Relaxed structures: TaNbAl6

The amount of Zn in TaNbAl6 was varied, by putting it in place of one Al atom (next to 8 Al and 4 Ta) in cells of 32, 16 and 8 atoms. In each cell the atoms and the lattice relaxed.

Zn substituting for Al (next to 8 Al and 4 Ta) in TaNbAl6 (P4/mmm), 4.17% Zn, relaxed in PBE (GPAW):
{"group": "I4/mmm", "cell": {"a": 7.708, "c": 17.229}, "sites": [["Al", "2b", 0, 0, 0.5], ["Al", "4c", 0, 0.5, 0], ["Al", "8f", 0.25, 0.25, 0.25], ["Al", "16n", 0, 0.2492, 0.1239], ["Al", "16n", 0, 0.2502, 0.3753], ["Nb", "4d", 0, 0.5, 0.25], ["Nb", "4e", 0, 0, 0.2497], ["Ta", "8h", 0.2489, 0.2489, 0.5], ["Zn", "2a", 0, 0, 0]]}

Zn substituting for Al (next to 8 Al and 4 Ta) in TaNbAl6 (P4/mmm), 8.33% Zn, relaxed in PBE (GPAW):
{"group": "I4/mmm", "cell": {"a": 5.446, "c": 17.252}, "sites": [["Al", "2b", 0, 0, 0.5], ["Al", "4d", 0, 0.5, 0.25], ["Al", "16m", 0.2492, 0.2492, 0.1239], ["Nb", "4e", 0, 0, 0.2498], ["Ta", "4c", 0, 0.5, 0], ["Zn", "2a", 0, 0, 0]]}

Zn substituting for Al (next to 8 Al and 4 Ta) in TaNbAl6 (P4/mmm), 16.7% Zn, relaxed in PBE (GPAW):
8
Lattice="3.8446 0 0 0 3.8446 0 0 0 8.6543" pbc="T T T"
Nb 0 0 0
Al 1.922 1.922 0
Al 1.922 0 2.196
Al 0 1.922 2.196
Zn 0 0 4.327
Ta 1.922 1.922 4.327
Al 1.922 0 6.458
Al 0 1.922 6.458
